Relaxed structures: Sc10Ge3As3

One point defect at a time was put into Sc10Ge3As3: Sc vacancy (next to 3 As, 2 Ge and 10 Sc); Ge-on-As antisite. The perfect cell has 32 atoms. Its lattice was held, and the atoms relaxed.

Sc10Ge3As3 (P-62m), relaxed in r2SCAN (VASP):
{"group": "P-62m", "cell": {"a": 7.935, "c": 5.814}, "sites": [["As", "3g", 0, 0.6119, 0.5], ["Ge", "3f", 0, 0.3894, 0], ["Sc", "3f", 0, 0.7557, 0], ["Sc", "3g", 0, 0.2452, 0.5], ["Sc", "4h", "1/3", "2/3", 0.25]]}

Sc10Ge3As3 (P-62m), relaxed in PBEsol (VASP):
{"group": "P-62m", "cell": {"a": 7.869, "c": 5.726}, "sites": [["As", "3g", 0, 0.6105, 0.5], ["Ge", "3f", 0, 0.391, 0], ["Sc", "3f", 0, 0.7562, 0], ["Sc", "3g", 0, 0.2447, 0.5], ["Sc", "4h", "1/3", "2/3", 0.2504]]}

A neutral Sc vacancy (next to 3 As, 2 Ge and 10 Sc) in Sc10Ge3As3 (P-62m), 32-atom cell, relaxed in r2SCAN (VASP):
{"group": "Amm2", "cell": {"a": 11.628, "b": 13.744, "c": 7.935}, "sites": [["As", "2a", 0, 0, 0.3802], ["As", "2b", 0.5, 0, 0.3885], ["As", "4d", 0, 0.1985, 0.8069], ["As", "4e", 0.5, 0.1941, 0.8056], ["Ge", "4c", 0.2613, 0, 0.6087], ["Ge", "8f", 0.248, 0.1954, 0.1961], ["Sc", "2b", 0.5, 0, 0.753], ["Sc", "4c", 0.2508, 0, 0.2417], ["Sc", "4d", 0, 0.1206, 0.1148], ["Sc", "4e", 0.5, 0.1212, 0.1222], ["Sc", "8f", 0.1251, 0.1591, 0.5058], ["Sc", "8f", 0.2476, 0.1202, 0.8793], ["Sc", "8f", 0.3748, 0.1693, 0.4997]]}

A neutral Sc vacancy (next to 3 As, 2 Ge and 10 Sc) in Sc10Ge3As3 (P-62m), 32-atom cell, relaxed in PBEsol (VASP):
{"group": "Amm2", "cell": {"a": 11.453, "b": 13.63, "c": 7.869}, "sites": [["As", "2a", 0, 0, 0.3801], ["As", "2b", 0.5, 0, 0.3911], ["As", "4d", 0, 0.1989, 0.8061], ["As", "4e", 0.5, 0.1946, 0.8049], ["Ge", "4c", 0.2614, 0, 0.6072], ["Ge", "8f", 0.2477, 0.1959, 0.1966], ["Sc", "2b", 0.5, 0, 0.7539], ["Sc", "4c", 0.2508, 0, 0.2427], ["Sc", "4d", 0, 0.1215, 0.1153], ["Sc", "4e", 0.5, 0.1211, 0.1226], ["Sc", "8f", 0.1248, 0.1593, 0.5055], ["Sc", "8f", 0.2485, 0.1204, 0.879], ["Sc", "8f", 0.3749, 0.1695, 0.4995]]}

A neutral Ge-on-As antisite in Sc10Ge3As3 (P-62m), 32-atom cell, relaxed in r2SCAN (VASP):
{"group": "Amm2", "cell": {"a": 11.628, "b": 13.744, "c": 7.935}, "sites": [["As", "2b", 0.5, 0, 0.388], ["As", "4d", 0, 0.1942, 0.8059], ["As", "4e", 0.5, 0.1941, 0.8059], ["Ge", "2a", 0, 0, 0.3927], ["Ge", "4c", 0.2483, 0, 0.6093], ["Ge", "8f", 0.2511, 0.1949, 0.1944], ["Sc", "2a", 0, 0, 0.7567], ["Sc", "2b", 0.5, 0, 0.7553], ["Sc", "4c", 0.2489, 0, 0.2432], ["Sc", "4d", 0, 0.1213, 0.1238], ["Sc", "4e", 0.5, 0.1225, 0.1223], ["Sc", "8f", 0.1252, 0.1672, 0.4997], ["Sc", "8f", 0.251, 0.1218, 0.8776], ["Sc", "8f", 0.3752, 0.1661, 0.5001]]}

A neutral Ge-on-As antisite in Sc10Ge3As3 (P-62m), 32-atom cell, relaxed in PBEsol (VASP):
{"group": "Amm2", "cell": {"a": 11.453, "b": 13.63, "c": 7.869}, "sites": [["As", "2b", 0.5, 0, 0.3894], ["As", "4d", 0, 0.1949, 0.805], ["As", "4e", 0.5, 0.1948, 0.8052], ["Ge", "2a", 0, 0, 0.3941], ["Ge", "4c", 0.2482, 0, 0.6077], ["Ge", "8f", 0.251, 0.1956, 0.1952], ["Sc", "2a", 0, 0, 0.7574], ["Sc", "2b", 0.5, 0, 0.7556], ["Sc", "4c", 0.2496, 0, 0.2426], ["Sc", "4d", 0, 0.1211, 0.1234], ["Sc", "4e", 0.5, 0.1223, 0.1221], ["Sc", "8f", 0.1252, 0.1673, 0.4997], ["Sc", "8f", 0.2509, 0.1215, 0.8778], ["Sc", "8f", 0.3754, 0.166, 0.5001]]}
